Relaxed structures: ZrNbCrN3

Biaxial strain was applied to ZrNbCrN3 in the (001) plane. Positive strain is tensile. Indices refer to the conventional cell of the ordered crystal (Imm2). The atoms and the rest of the lattice relaxed, so that the only stress is the imposed one.

ZrNbCrN3 (Imm2), -0.75% biaxial strain in the (001) plane, spin-polarized, relaxed in PBEsol (VASP):
{"group": "Imm2", "cell": {"a": 3.051, "b": 4.364, "c": 9.242}, "sites": [["Cr", "2b", 0, 0.5, 0.3309], ["N", "2a", 0, 0, 0.3304], ["N", "2a", 0, 0, 0.6801], ["N", "2a", 0, 0, 0.9899], ["Nb", "2b", 0, 0.5, 0.6698], ["Zr", "2b", 0, 0.5, 0.9989]]}

ZrNbCrN3 (Imm2), -1.5% biaxial strain in the (001) plane, spin-polarized, relaxed in PBEsol (VASP):
{"group": "Imm2", "cell": {"a": 3.028, "b": 4.331, "c": 9.302}, "sites": [["Cr", "2b", 0, 0.5, 0.33], ["N", "2a", 0, 0, 0.3308], ["N", "2a", 0, 0, 0.6799], ["N", "2a", 0, 0, 0.99], ["Nb", "2b", 0, 0.5, 0.6706], ["Zr", "2b", 0, 0.5, 0.9987]]}

ZrNbCrN3 (Imm2), -2.25% biaxial strain in the (001) plane, spin-polarized, relaxed in PBEsol (VASP):
{"group": "Imm2", "cell": {"a": 3.005, "b": 4.298, "c": 9.367}, "sites": [["Cr", "2b", 0, 0.5, 0.3289], ["N", "2a", 0, 0, 0.3313], ["N", "2a", 0, 0, 0.6797], ["N", "2a", 0, 0, 0.99], ["Nb", "2b", 0, 0.5, 0.6715], ["Zr", "2b", 0, 0.5, 0.9985]]}

ZrNbCrN3 (Imm2), -2.25% biaxial strain in the (001) plane, other dimensions held, spin-polarized, relaxed in PBEsol (VASP):
{"group": "Imm2", "cell": {"a": 3.005, "b": 4.298, "c": 9.185}, "sites": [["Cr", "2b", 0, 0.5, 0.3315], ["N", "2a", 0, 0, 0.3303], ["N", "2a", 0, 0, 0.6808], ["N", "2a", 0, 0, 0.9891], ["Nb", "2b", 0, 0.5, 0.669], ["Zr", "2b", 0, 0.5, 0.9994]]}
